Orthorhombic W3SeS from first principles

This crystal was derived from Nb3Se2 (I4/mmm) by replacing 50% of the Se by S in an ordered pattern, then replacing Nb by W.

Structure relaxed by r2SCAN+D3(BJ) in the program VASP. Relaxed separately: rev-vdW-DF2 (VASP) and BEEF-vdW (VASP).

Computing times, on virtual CPUs of a shared AMD EPYC server
Method | k-points | One run
r2SCAN+D3(BJ) (VASP) | 7×7×7 | not given
r2SCAN+D3(BJ) (GPAW) | 7×7×7 | 9.5 min on 8 CPUs
rev-vdW-DF2 (VASP) | 7×7×7 | not given
BEEF-vdW (VASP) | 7×7×7 | not given
r2SCAN (VASP) | 7×7×7 | not given
One run is the wall time to compute the 10-atom cell from scratch, at fixed geometry with those k-points, plus any analysis of its bands, orbitals and charges, which differs between methods.

The cell's proportions changed by 35% as it relaxed. A machine-learned potential finds that this structure, once disturbed, distorts and gains at least 23 meV per atom. The formation energy's elemental references include the S8 molecule. BEEF-vdW is a GGA with nonlocal correlation for dispersion forces, fitted with surface chemistry in mind. The density of states is a broadened average over interpolated bands, and can be 20% or more from the value at the Fermi level itself.

data_W3SeS
_symmetry_space_group_name_H-M 'Cmcm'
_symmetry_Int_Tables_number 63
_cell_length_a 4.192
_cell_length_b 19.6
_cell_length_c 4.197
_cell_angle_alpha 90
_cell_angle_beta 90
_cell_angle_gamma 90
loop_
_atom_site_label
_atom_site_fract_x
_atom_site_fract_y
_atom_site_fract_z
Se1 0 0.0698 0.75
S1 0 0.5892 0.25
W1 0 0.249 0.75
W2 0 0.1512 0.25
W3 0 0.3509 0.25

Formation energy (eV/atom): r2SCAN+D3(BJ) gives 0.046, rev-vdW-DF2 gives −0.001, BEEF-vdW gives 0.068
Volume per atom (Å³): r2SCAN+D3(BJ) gives 17.24, rev-vdW-DF2 gives 17.42, BEEF-vdW gives 18.20
Density of states at E_F (states/eV per atom): r2SCAN+D3(BJ) gives 0.67, rev-vdW-DF2 gives 0.73, BEEF-vdW gives 0.75

It has no band gap in r2SCAN+D3(BJ), and the states at the Fermi level are mainly W d.

In r2SCAN+D3(BJ) it is unstable against its elements.